Relaxed structures: ZrIr2In

One point defect at a time was put into ZrIr2In: Zr vacancy; Ir-on-In antisite. The perfect cell has 32 atoms. Its lattice was held, and the atoms relaxed.

ZrIr2In (P4/mmm), relaxed in PBEsol:
{"group": "P4/mmm", "cell": {"a": 4.289, "c": 3.66}, "sites": [["In", "1c", 0.5, 0.5, 0], ["Ir", "2e", 0, 0.5, 0.5], ["Zr", "1a", 0, 0, 0]]}

ZrIr2In (P4/mmm), relaxed in r2SCAN+SOC:
{"group": "P4/mmm", "cell": {"a": 4.321, "c": 3.673}, "sites": [["In", "1c", 0.5, 0.5, 0], ["Ir", "2e", 0, 0.5, 0.5], ["Zr", "1a", 0, 0, 0]]}

A neutral Zr vacancy in ZrIr2In (P4/mmm), 32-atom cell, relaxed in r2SCAN:
{"group": "I4/mmm", "cell": {"a": 8.653, "c": 14.651}, "sites": [["In", "8f", 0.25, 0.25, 0.25], ["In", "8h", 0.2337, 0.2337, 0], ["Ir", "16n", 0, 0.2476, 0.3785], ["Ir", "16n", 0, 0.2544, 0.1297], ["Zr", "2b", 0, 0, 0.5], ["Zr", "4c", 0, 0.5, 0], ["Zr", "4d", 0, 0.5, 0.25], ["Zr", "4e", 0, 0, 0.2502]]}

A neutral Zr vacancy in ZrIr2In (P4/mmm), 32-atom cell, relaxed in PBEsol:
{"group": "I4/mmm", "cell": {"a": 8.578, "c": 14.641}, "sites": [["In", "8f", 0.25, 0.25, 0.25], ["In", "8h", 0.2341, 0.2341, 0], ["Ir", "16n", 0, 0.2478, 0.3785], ["Ir", "16n", 0, 0.2537, 0.1294], ["Zr", "2b", 0, 0, 0.5], ["Zr", "4c", 0, 0.5, 0], ["Zr", "4d", 0, 0.5, 0.25], ["Zr", "4e", 0, 0, 0.2505]]}

A neutral Zr vacancy in ZrIr2In (P4/mmm), 32-atom cell, relaxed in r2SCAN+SOC:
{"group": "I4/mmm", "cell": {"a": 8.642, "c": 14.692}, "sites": [["In", "8f", 0.25, 0.25, 0.25], ["In", "8h", 0.2336, 0.2336, 0], ["Ir", "16n", 0, 0.2478, 0.3786], ["Ir", "16n", 0, 0.2539, 0.1296], ["Zr", "2b", 0, 0, 0.5], ["Zr", "4c", 0, 0.5, 0], ["Zr", "4d", 0, 0.5, 0.25], ["Zr", "4e", 0, 0, 0.2506]]}

A neutral Ir-on-In antisite in ZrIr2In (P4/mmm), 32-atom cell, relaxed in r2SCAN:
{"group": "I4/mmm", "cell": {"a": 8.653, "c": 14.651}, "sites": [["In", "2a", 0, 0, 0], ["In", "4c", 0, 0.5, 0], ["In", "4d", 0, 0.5, 0.25], ["In", "4e", 0, 0, 0.2415], ["Ir", "2b", 0, 0, 0.5], ["Ir", "16n", 0, 0.2419, 0.3705], ["Ir", "16n", 0, 0.2519, 0.1223], ["Zr", "8f", 0.25, 0.25, 0.25], ["Zr", "8h", 0.2346, 0.2346, 0.5]]}

A neutral Ir-on-In antisite in ZrIr2In (P4/mmm), 32-atom cell, relaxed in PBEsol:
{"group": "I4/mmm", "cell": {"a": 8.578, "c": 14.641}, "sites": [["In", "2b", 0, 0, 0.5], ["In", "4c", 0, 0.5, 0], ["In", "4d", 0, 0.5, 0.25], ["In", "4e", 0, 0, 0.2579], ["Ir", "2a", 0, 0, 0], ["Ir", "16n", 0, 0.242, 0.1289], ["Ir", "16n", 0, 0.2519, 0.3775], ["Zr", "8f", 0.25, 0.25, 0.25], ["Zr", "8h", 0.2355, 0.2355, 0]]}

A neutral Ir-on-In antisite in ZrIr2In (P4/mmm), 32-atom cell, relaxed in r2SCAN+SOC:
{"group": "I4/mmm", "cell": {"a": 8.642, "c": 14.692}, "sites": [["In", "2b", 0, 0, 0.5], ["In", "4c", 0, 0.5, 0], ["In", "4d", 0, 0.5, 0.25], ["In", "4e", 0, 0, 0.2583], ["Ir", "2a", 0, 0, 0], ["Ir", "16n", 0, 0.242, 0.1294], ["Ir", "16n", 0, 0.2518, 0.3778], ["Zr", "8f", 0.25, 0.25, 0.25], ["Zr", "8h", 0.2349, 0.2349, 0]]}
